Relaxed structures: CdHg4S5

A uniaxial stress strained CdHg4S5 along [110]. Positive strain is tensile. Indices refer to the conventional cell of the ordered crystal (I-4m2). On the cubic axes of the simpler crystal in which Cd and Hg aren't told apart, [110] is of the type <100>. The atoms and the rest of the lattice relaxed, so that the only stress is the imposed one.

CdHg4S5 (I-4m2), +1.5% uniaxial strain along [110], relaxed in PBE (VASP):
{"group": "F222", "cell": {"a": 5.957, "b": 6.085, "c": 29.684}, "sites": [["Cd", "4b", 0, 0, 0.5], ["Hg", "8g", 0, 0, 0.0992], ["Hg", "8g", 0, 0, 0.3003], ["S", "4d", 0.25, 0.25, 0.75], ["S", "8h", 0.25, 0.25, 0.1495], ["S", "8h", 0.25, 0.25, 0.5489]]}

CdHg4S5 (I-4m2), +3% uniaxial strain along [110], relaxed in PBE (VASP):
{"group": "F222", "cell": {"a": 5.919, "b": 6.175, "c": 29.5}, "sites": [["Cd", "4b", 0, 0, 0.5], ["Hg", "8g", 0, 0, 0.0992], ["Hg", "8g", 0, 0, 0.3003], ["S", "4d", 0.25, 0.25, 0.75], ["S", "8h", 0.25, 0.25, 0.1495], ["S", "8h", 0.25, 0.25, 0.5489]]}

CdHg4S5 (I-4m2), +4.5% uniaxial strain along [110], relaxed in PBE (VASP):
{"group": "F222", "cell": {"a": 5.882, "b": 6.265, "c": 29.314}, "sites": [["Cd", "4b", 0, 0, 0.5], ["Hg", "8g", 0, 0, 0.0992], ["Hg", "8g", 0, 0, 0.3003], ["S", "4d", 0.25, 0.25, 0.75], ["S", "8h", 0.25, 0.25, 0.1495], ["S", "8h", 0.25, 0.25, 0.5489]]}

CdHg4S5 (I-4m2), +4.5% uniaxial strain along [110], other dimensions held, relaxed in PBE (VASP):
{"group": "F222", "cell": {"a": 5.995, "b": 6.265, "c": 29.869}, "sites": [["Cd", "4b", 0, 0, 0.5], ["Hg", "8g", 0, 0, 0.0992], ["Hg", "8g", 0, 0, 0.3003], ["S", "4d", 0.25, 0.25, 0.75], ["S", "8h", 0.25, 0.25, 0.1495], ["S", "8h", 0.25, 0.25, 0.5488]]}
